Crystal record: ScZrZn2 (P4/mmm)

The starting structure is a calculated one from the Alexandria database (agm003193008).

Method
We optimised the atoms and lattice with plane-wave r2SCAN in our DFT code, keeping the symmetry. For comparison we relaxed it with the hybrid HSE06 (our DFT code).

Computing times, on virtual CPUs of a shared Intel Xeon server
Method | k-points | One run
r2SCAN (our DFT code) | 12×12×6 | 58 s on 1 CPU
r2SCAN+SOC (our DFT code) | 12×12×6 | 1.7 min on 1 CPU
MS1 (VASP) | 12×12×6 | not given
HSE06 (our DFT code) | 11×11×6 | 41 s on 6 CPUs
One run is the wall time to compute the 4-atom cell from scratch, at fixed geometry with those k-points, plus any analysis of its bands, orbitals and charges, which differs between methods.

The plasma energy is the unscreened one, from the bands' slopes on the Fermi surface, which was sampled on a fine grid of its own, and not on the k-mesh. It is not the plasmon's energy, which is shifted by transitions between bands. Among metals that have been measured, Drude fits to optical data mostly come within 10% of such values for simple and noble metals. They are up to about 40% lower for transition metals and their compounds, and lower still for strongly correlated ones. The mean over directions is a root mean square. The resistivity is only the part that phonons cause in a perfect, ordered crystal, by the Boltzmann equation with harmonic phonons and no thermal expansion. In tests, half of 74 compounds measured 1.1 to 2 times r2SCAN's value, or 1.2 to 2.1 times PBEsol's, in part from their defects. A quarter measured more, carbides often several times as much, and a few about a third less than was computed. The mean over directions is the inverse of the mean conductivity, and is near a polycrystal's value. HSE06 tends to make a metal's bands too wide and its moments too large, so a GGA is often nearer to measurement.

Structure
data_ScZrZn2
_symmetry_space_group_name_H-M 'P4/mmm'
_symmetry_Int_Tables_number 123
_cell_length_a 3.288
_cell_length_b 3.288
_cell_length_c 6.795
_cell_angle_alpha 90
_cell_angle_beta 90
_cell_angle_gamma 90
loop_
_atom_site_label
_atom_site_fract_x
_atom_site_fract_y
_atom_site_fract_z
Sc1 0 0 0
Zn1 0.5 0.5 0.2433
Zr1 0 0 0.5

Stability
At 0 K, r2SCAN finds no imaginary vibration in a supercell of 128 atoms.

Properties
Formation energy (eV/atom): r2SCAN gives −0.366, HSE06 gives −0.344
Volume per atom (Å³): r2SCAN gives 18.37, HSE06 gives 18.63
Resistivity from phonons at 300 K (mean over directions), in μΩ cm: r2SCAN gives 42.6
Drude plasma energy (mean over directions), in eV: r2SCAN gives 3.55

It has no band gap in r2SCAN, and the states at the Fermi level are mainly Zr d and Sc d. It has none in HSE06 either. PBEsol in our DFT code disagrees on the resistivity from phonons at 300 K (mean over directions), giving 53.8 μΩ cm.